Magnetic moments of Ta2WFeB3 (Cmcm)

The starting structure is that of W3CoB3 (Cmcm), with Co replaced by Fe, and the W on one of its sites replaced by Ta.

Method
VASP relaxed the atoms and the lattice in PBE, with PBE PAW potentials (B, Fe_pv, Ta_pv, W_sv), a 520 eV cutoff, Gaussian smearing of 0.1 eV and 9×9×3 k-points along the computed cell's own vectors. The spins are collinear and spin–orbit coupling is left out, so no moment has an orbital part. An atom's moment is the part within a sphere round it, so the atoms' moments needn't add up to the cell's.

Computing times, on virtual CPUs of a shared server
Method | k-points | Work | Runs | Total CPU time
PBE (VASP) | 9×9×3 | 1 cell of 14 atoms, relaxed | 7 | 8.3 h
A total includes any relaxation, mostly from another method's geometry, and further runs for band edges, spin states, other properties or references, whose cells and meshes can differ.

The PBE formation energy is against the pure elements, each relaxed by the same method, and has no fitted corrections. In a test on known compounds, such values lay typically 0.05 eV per atom from measured enthalpies, and over 0.18 in one case of ten. It doesn't show whether the crystal is stable against other compounds.

Structure
The crystal is orthorhombic (Cmcm). Its 14-atom cell in fractional coordinates:
a, b, c = 4.589, 4.589, 11.017 Å; α, β, γ = 90°, 90°, 138.8°
B 0.7921 0.2079 0.75
B 0.2079 0.7921 0.25
B 0.0881 0.9119 0.1062
B 0.9119 0.0881 0.8938
B 0.9119 0.0881 0.6062
B 0.0881 0.9119 0.3938
Fe 0.5 0.5 0.5
Fe 0.5 0.5 0
Ta 0.7944 0.2056 0.1052
Ta 0.2056 0.7944 0.8948
Ta 0.2056 0.7944 0.6052
Ta 0.7944 0.2056 0.3948
W 0.4964 0.5036 0.75
W 0.5036 0.4964 0.25

Spin moments in μB, in the same order of atoms:
PBE: 0.00 0.00 0.00 0.00 0.00 0.00 0.00 0.00 0.00 0.00 0.00 0.00 0.00 0.00

Results
Property | Method and value
Net spin moment of the 14-atom cell | PBE gives 0.00 μB
Formation energy | PBE gives −0.641 eV/atom
Volume | PBE gives 10.92 Å³ per atom

In PBE the state given has no atom with a moment of 0.1 μB or more, and no gap or one of under 0.1 eV. Its spins started with sizes of 3 μB on Fe. The crystal was first relaxed from a start with parallel spins, and two other patterns of signs were then tried at that geometry. Both ended with much the same moments as the first. An order that wasn't tried may lie lower. The relaxation kept the symmetry of the atoms and their starting spins. Any distortions of under 0.02 Å were then averaged out.